Relaxed structures: Ag2PbSnCl6

One point defect at a time was put into Ag2PbSnCl6: Cl vacancy (site 1 of 2); Ag-on-Cl antisite (site 2 of 2); Ag vacancy (site 1 of 2). The perfect cell has 30 atoms. Its lattice was held, and the atoms relaxed.

Ag2PbSnCl6 (R3), relaxed in r2SCAN+rVV10:
{"group": "R3", "cell": {"a": 7.276, "c": 17.503}, "sites": [["Ag", "3a", 0, 0, 0.4881], ["Ag", "3a", 0, 0, 0.9926], ["Cl", "9b", 0.0288, 0.3943, 0.7701], ["Cl", "9b", 0.0311, 0.7322, 0.6058], ["Pb", "3a", 0, 0, 0.2101], ["Sn", "3a", 0, 0, 0.7067]]}

A neutral Cl vacancy (site 1 of 2) in Ag2PbSnCl6 (R3), 30-atom cell, spin-polarized, relaxed in r2SCAN:
29
Lattice="3.6349 -6.2959 0 3.6349 6.2959 0 0 0 18.3525" pbc="T T T"
Cl 1.614 -1.94 1.035
Cl 4.871 -0.46 1.031
Cl 4.503 -4.081 1.131
Pb 3.612 2.119 2.478
Ag 3.605 -1.993 3.192
Cl 2.382 3.916 4.156
Cl 2.749 0.245 4.335
Cl 5.71 2.461 4.276
Sn 3.563 -6.116 5.794
Ag 3.574 2.289 6.166
Cl 1.174 1.91 7.365
Cl 4.34 4.537 7.392
Cl 5.169 0.577 7.535
Pb 3.432 -1.965 8.773
Ag 3.21 -5.369 9.731
Cl 5.574 -1.461 10.411
Cl 1.99 -0.153 10.425
Ag 3.524 -3.146 11.493
Sn 3.844 1.716 11.576
Cl 1.763 2.223 13.094
Cl 5.174 3.545 13.191
Cl 4.479 0.043 13.359
Pb 0.203 -0.247 14.484
Ag 3.844 1.92 15.363
Cl 2.215 0.079 16.34
Cl 6.257 1.508 16.295
Cl 2.923 4.179 16.264
Sn 3.707 -2.199 17.747
Ag 3.679 6.216 18.3

A neutral Cl vacancy (site 1 of 2) in Ag2PbSnCl6 (R3), 30-atom cell, spin-polarized, relaxed in PBEsol:
29
Lattice="3.5544 -6.1565 0 3.5544 6.1565 0 0 0 18.2877" pbc="T T T"
Cl 4.44 -4.062 1.139
Cl 1.573 -1.936 1.075
Cl 4.809 -0.422 1.095
Pb 3.526 2.038 2.458
Ag 3.483 -1.97 3.165
Cl 2.296 3.842 4.145
Cl 5.599 2.334 4.308
Cl 2.568 0.194 4.356
Sn 6.983 0.124 5.723
Ag 3.408 2.15 6.145
Cl 4.576 -4.242 7.292
Cl 4.241 4.309 7.35
Cl 4.923 0.445 7.562
Pb 3.269 -1.876 8.723
Ag 6.467 0.936 9.772
Cl 1.904 0.027 10.255
Cl 5.427 -1.489 10.447
Ag 3.554 -3.104 11.462
Sn 3.972 1.714 11.45
Cl 1.555 -2.551 13.031
Cl 1.781 2.126 13.082
Cl 4.553 0.138 13.354
Pb 0.279 -0.156 14.413
Ag 3.773 1.924 15.274
Cl 2.855 4.107 16.219
Cl 2.26 0.071 16.337
Cl 6.158 1.572 16.259
Sn 3.679 -2.158 17.668
Ag 3.606 6.041 18.21

A neutral Cl vacancy (site 1 of 2) in Ag2PbSnCl6 (R3), 30-atom cell, spin-polarized, relaxed in r2SCAN+rVV10:
29
Lattice="3.6382 -6.3015 0 3.6382 6.3015 0 0 0 17.503" pbc="T T T"
Ag 3.652 6.232 0.037
Cl 1.588 -1.98 0.969
Cl 4.825 -0.427 0.998
Cl 4.505 -4.045 1.066
Pb 3.611 2.098 2.262
Ag 3.604 -2.044 3.086
Cl 2.387 3.9 4.019
Cl 2.698 0.204 4.141
Cl 5.702 2.398 4.091
Sn 3.588 -6.204 5.395
Ag 3.547 2.243 5.982
Cl 1.116 1.865 7.055
Cl 4.403 4.515 7.063
Cl 5.13 0.464 7.17
Pb 3.518 -1.955 8.277
Ag 3.185 -5.408 9.358
Cl 5.708 -1.551 9.946
Cl 2.08 -0.134 9.975
Sn 3.859 1.773 10.949
Ag 3.539 -3.121 10.991
Cl 1.801 2.267 12.548
Cl 5.187 3.618 12.644
Cl 4.506 0.085 12.728
Pb 0.195 -0.202 13.669
Ag 3.83 1.982 14.75
Cl 6.263 1.576 15.547
Cl 2.881 4.272 15.519
Cl 2.184 0.124 15.593
Sn 3.682 -2.18 16.774

A neutral Cl vacancy (site 1 of 2) in Ag2PbSnCl6 (R3), 30-atom cell, spin-polarized, relaxed in HSE06:
29
Lattice="3.6496 -6.3213 0 3.6496 6.3213 0 0 0 18.9834" pbc="T T T"
Ag 3.68 6.236 0.029
Cl 1.597 -1.986 1.051
Cl 4.871 -0.502 1.075
Cl 4.525 -4.119 1.2
Pb 3.621 2.122 2.578
Ag 3.639 -2.02 3.482
Cl 2.457 3.934 4.232
Cl 2.744 0.258 4.422
Cl 5.727 2.406 4.353
Sn 3.623 -6.126 5.99
Ag 3.642 2.294 6.363
Cl 1.199 1.952 7.48
Cl 4.448 4.56 7.53
Cl 5.257 0.564 7.734
Pb 3.451 -1.876 9.11
Ag 3.268 -5.357 9.951
Cl 1.977 -0.12 10.63
Cl 5.503 -1.321 10.801
Ag 3.524 -3.127 11.873
Sn 3.84 1.796 12.086
Cl 1.692 2.189 13.481
Cl 5.146 3.653 13.524
Cl 4.512 0.178 13.907
Pb 0.179 -0.282 15.113
Ag 3.86 1.824 16.031
Cl 2.897 4.102 16.756
Cl 2.209 -0.036 16.93
Cl 6.296 1.444 16.938
Sn 3.714 -2.245 18.472

A neutral Ag-on-Cl antisite (site 2 of 2) in Ag2PbSnCl6 (R3), 30-atom cell, relaxed in r2SCAN:
30
Lattice="3.6349 -6.2959 0 3.6349 6.2959 0 0 0 18.3525" pbc="T T T"
Ag 7.211 -0.038 0.028
Cl 4.495 -4.024 1.031
Cl 1.51 -1.983 1.033
Cl 4.756 -0.383 1.028
Pb 3.447 2.118 2.425
Ag 3.558 -2.146 3.081
Cl 2.468 0.055 4.067
Cl 5.784 2.134 4.16
Cl 2.264 3.825 4.162
Sn 6.616 0.164 5.742
Ag 3.652 0.514 6.246
Cl 1.075 1.711 7.079
Cl 4.825 4.18 7.427
Ag 5.238 1.337 8.139
Pb 3.838 -1.776 8.348
Ag 0.258 -0.152 9.059
Cl 2.864 -4.119 10.208
Cl 2.587 -0.312 10.32
Cl 5.928 -1.718 10.432
Sn 3.723 2.247 11.646
Ag 3.744 -2.015 12.186
Cl 1.615 2.395 13.298
Cl 4.99 3.866 13.328
Cl 4.503 0.3 13.39
Pb 3.636 -6.252 14.553
Ag 3.628 2.107 15.459
Cl 2.75 4.4 16.338
Cl 2.092 0.209 16.438
Cl 6.042 1.716 16.406
Sn 3.584 -2.065 17.668

A neutral Ag-on-Cl antisite (site 2 of 2) in Ag2PbSnCl6 (R3), 30-atom cell, relaxed in PBEsol:
30
Lattice="3.5544 -6.1565 0 3.5544 6.1565 0 0 0 18.2877" pbc="T T T"
Ag 7.006 0.021 0.014
Cl 4.389 -3.904 1.06
Cl 1.379 -1.9 1.07
Cl 4.633 -0.261 1.084
Pb 3.409 2.09 2.482
Ag 3.437 -2.14 3.015
Cl 2.389 0.001 4.094
Cl 5.7 2.007 4.136
Cl 5.696 -2.314 4.252
Sn 6.603 -0.009 5.735
Ag 3.664 0.385 6.173
Cl 1.245 1.612 7.202
Cl 4.716 3.975 7.3
Ag 5.182 1.213 8.094
Pb 3.822 -1.813 8.265
Ag 0.355 -0.226 8.924
Cl 2.689 -4.048 10.179
Cl 5.868 -1.672 10.333
Cl 2.598 -0.322 10.268
Sn 3.641 2.208 11.545
Ag 3.635 -1.931 12.127
Cl 1.48 2.386 13.238
Cl 4.836 3.851 13.279
Cl 4.377 0.303 13.383
Pb 3.529 -6.05 14.505
Ag 3.493 2.124 15.33
Cl 2.606 4.334 16.311
Cl 2.032 0.263 16.417
Cl 5.858 1.791 16.365
Sn 3.475 -1.974 17.61

A neutral Ag-on-Cl antisite (site 2 of 2) in Ag2PbSnCl6 (R3), 30-atom cell, relaxed in r2SCAN+rVV10:
30
Lattice="3.6382 -6.3015 0 3.6382 6.3015 0 0 0 17.503" pbc="T T T"
Ag 7.196 0.002 0.139
Cl 1.486 -1.992 0.95
Cl 4.484 -3.952 0.958
Cl 4.709 -0.345 0.982
Pb 3.448 2.141 2.216
Ag 3.548 -2.137 3.019
Cl 2.383 0.069 3.821
Cl 5.799 2.069 3.911
Cl 2.264 3.84 4.053
Sn 6.681 0.082 5.455
Ag 3.696 0.488 5.924
Cl 1.176 1.68 6.813
Cl 4.855 4.059 7.028
Ag 5.276 1.321 7.811
Pb 3.879 -1.821 7.911
Ag 0.304 -0.184 8.582
Cl 2.919 -4.15 9.869
Cl 2.587 -0.36 9.87
Cl 5.965 -1.649 9.983
Sn 3.732 2.244 11.009
Ag 3.738 -2.037 11.722
Cl 1.639 2.406 12.71
Cl 4.956 3.842 12.744
Cl 4.456 0.314 12.789
Pb 3.612 -6.227 13.729
Ag 3.616 2.159 14.878
Cl 6.055 1.74 15.636
Cl 2.721 4.477 15.585
Cl 2.04 0.248 15.669
Sn 3.562 -2.024 16.703

A neutral Ag vacancy (site 1 of 2) in Ag2PbSnCl6 (R3), 30-atom cell, spin-polarized, relaxed in r2SCAN:
29
Lattice="3.6349 -6.2959 0 3.6349 6.2959 0 0 0 18.3525" pbc="T T T"
Cl 4.557 -3.943 0.977
Cl 1.577 -1.975 0.977
Cl 4.771 -0.378 0.977
Pb 3.635 2.099 2.353
Ag 3.635 -2.099 3.129
Cl 2.755 0.158 4.184
Cl 5.755 2.307 4.184
Cl 2.394 3.831 4.184
Sn 0 0 5.556
Ag 3.635 2.099 6.101
Cl 5.194 0.224 7.269
Cl 1.231 1.686 7.269
Cl 4.479 4.387 7.269
Pb 3.635 -2.099 8.534
Ag 0 0 9.382
Cl 2.755 -4.012 10.377
Cl 5.732 -1.904 10.377
Cl 2.418 -0.38 10.377
Sn 3.635 2.099 11.633
Ag 3.635 -2.099 12.407
Cl 4.663 0.24 13.339
Cl 1.511 2.138 13.339
Cl 4.731 3.919 13.339
Pb 0 0 14.858
Ag 3.635 2.099 15.43
Cl 2.483 -4.143 16.348
Cl 5.982 -2.074 16.348
Cl 2.44 -0.079 16.348
Sn 3.635 -2.099 17.863

A neutral Ag vacancy (site 1 of 2) in Ag2PbSnCl6 (R3), 30-atom cell, spin-polarized, relaxed in PBEsol:
29
Lattice="3.5544 -6.1565 0 3.5544 6.1565 0 0 0 18.2877" pbc="T T T"
Cl 4.504 -3.876 1.037
Cl 1.5 -1.962 1.037
Cl 4.659 -0.318 1.037
Pb 3.554 2.052 2.352
Ag 3.554 -2.052 3.067
Cl 2.65 0.12 4.216
Cl 5.68 2.235 4.216
Cl 2.334 3.802 4.216
Sn 0 0 5.492
Ag 3.554 2.052 6.057
Cl 5.037 0.22 7.274
Cl 1.226 1.684 7.274
Cl 4.4 4.253 7.274
Pb 3.554 -2.052 8.469
Ag 0 0 9.263
Cl 2.657 -3.952 10.351
Cl 5.649 -1.879 10.351
Cl 2.358 -0.325 10.351
Sn 3.554 2.052 11.538
Ag 3.554 -2.052 12.31
Cl 4.568 0.186 13.309
Cl 1.431 2.107 13.309
Cl 4.664 3.863 13.309
Pb 0 0 14.792
Ag 3.554 2.052 15.234
Cl 2.394 -4.025 16.292
Cl 5.844 -2.071 16.292
Cl 2.426 -0.061 16.292
Sn 3.554 -2.052 17.783

A neutral Ag vacancy (site 1 of 2) in Ag2PbSnCl6 (R3), 30-atom cell, spin-polarized, relaxed in r2SCAN+rVV10:
29
Lattice="3.6382 -6.3015 0 3.6382 6.3015 0 0 0 17.503" pbc="T T T"
Cl 4.496 -4.004 1.001
Cl 1.561 -1.892 1.001
Cl 4.857 -0.406 1.001
Pb 3.638 2.1 2.137
Ag 3.638 -2.1 3.112
Cl 2.765 0.18 4.021
Cl 5.737 2.305 4.021
Cl 2.412 3.816 4.021
Sn 0 0 5.178
Ag 3.638 2.1 5.942
Cl 5.221 0.219 6.949
Cl 1.217 1.671 6.949
Cl 4.477 4.412 6.949
Pb 3.638 -2.1 7.987
Ag 0 0 9.064
Cl 2.741 -3.985 9.879
Cl 5.719 -1.935 9.879
Cl 2.454 -0.381 9.879
Sn 3.638 2.1 10.921
Ag 3.638 -2.1 11.931
Cl 4.712 0.251 12.673
Cl 1.5 2.095 12.673
Cl 4.703 3.955 12.673
Pb 0 0 14.139
Ag 3.638 2.1 14.654
Cl 2.46 -4.113 15.598
Cl 5.97 -2.114 15.598
Cl 2.484 -0.074 15.598
Sn 3.638 -2.1 17.045

A neutral Ag vacancy (site 1 of 2) in Ag2PbSnCl6 (R3), 30-atom cell, spin-polarized, relaxed in HSE06:
29
Lattice="3.6496 -6.3213 0 3.6496 6.3213 0 0 0 18.9834" pbc="T T T"
Cl 4.622 -3.915 0.91
Cl 1.598 -2.046 0.91
Cl 4.729 -0.361 0.91
Pb 3.65 2.107 2.486
Ag 3.65 -2.107 3.3
Cl 2.764 0.179 4.248
Cl 5.763 2.305 4.248
Cl 2.422 3.838 4.248
Sn 0 0 5.839
Ag 3.65 2.107 6.301
Cl 5.215 0.217 7.463
Cl 1.23 1.696 7.463
Cl 4.504 4.408 7.463
Pb 3.65 -2.107 8.907
Ag 0 0 9.836
Cl 2.744 -4.014 10.683
Cl 5.754 -1.938 10.683
Cl 2.451 -0.369 10.683
Sn 3.65 2.107 12.202
Ag 3.65 -2.107 12.831
Cl 4.671 0.219 13.798
Cl 1.504 2.167 13.798
Cl 4.774 3.936 13.798
Pb 0 0 15.371
Ag 3.65 2.107 16.338
Cl 2.546 -4.175 16.871
Cl 5.992 -2.029 16.871
Cl 2.411 -0.117 16.871
Sn 3.65 -2.107 18.497
